Relaxed structures: TiSSe

Sheets with different numbers of (0001) layers were taken from layered TiSSe, stacked as in the bulk. Each sheet stands free in vacuum, and its atoms and in-plane lattice relaxed.

A sheet of TiSSe (P3m1), 5 layers, relaxed in PBE+D3(BJ):
15
Lattice="3.4191 0 0 -1.7095 2.961 0 0 0 38.9544" pbc="T T F"
S 0 0 6.466
Ti 0 1.974 7.829
Se 1.71 0.987 9.453
S 0 0 12.233
Ti 0 1.974 13.593
Se 1.71 0.987 15.216
S 0 0 17.986
Ti 0 1.974 19.345
Se 1.71 0.987 20.968
S 0 0 23.738
Ti 0 1.974 25.097
Se 1.71 0.987 26.721
S 0 0 29.505
Ti 0 1.974 30.859
Se 1.71 0.987 32.497
